Crystal record: Ag3In3Sn2 (Pm)

This crystal was derived from Ag3Cu3Sn2 (Pm; itself made from Ag3Sn by substitution) by replacing Cu by In.

Method
We optimised the atoms and lattice with plane-wave PBEsol in VASP, keeping the symmetry. For comparison we relaxed it with the machine-learned potential MACE-MPA-0.

Computing times, on virtual CPUs of a shared server
Method | k-points | One run
PBEsol (VASP) | 8×9×7 | 3.2 min on 6 CPUs
MACE-MPA-0 | n/a | under 1 s on 1 CPU
One run is the wall time to compute the 8-atom cell from scratch, at fixed geometry with those k-points, plus any analysis of its bands, orbitals and charges, which differs between methods.

An atom moved by 1.0 Å as the cell relaxed, so its bonds may not be those that it was built with. The cell's proportions changed by 59% as it relaxed. The density of states is a broadened average over interpolated bands, and can be 20% or more from the value at the Fermi level itself.

Properties
Method | Formation energy (eV/atom) | Volume per atom (Å³) | Density of states at E_F (states/eV per atom)
PBEsol | 0.006 | 22.83 | 0.37
MACE-MPA-0 | 0.013 | 24.40 | n/a

It has no band gap in PBEsol.

Stability
At 0 K, MACE-MPA-0 finds almost no stiffness against one strain.

Structure
The crystal is monoclinic (Pm). Its primitive cell in POSCAR format:
Ag3In3Sn2
1.0
7.2881 0 0.081
0 4.4768 0
0.1082 0 5.5994
In Ag Sn
3 3 2
Direct
0.281 0 0.7436
0.8917 0.5 0.7355
0.0672 0 0.2971
0.1942 0.5 0.0261
0.6894 0 0.5284
0.8179 0.5 0.2376
0.6252 0 0.0242
0.4334 0.5 0.4075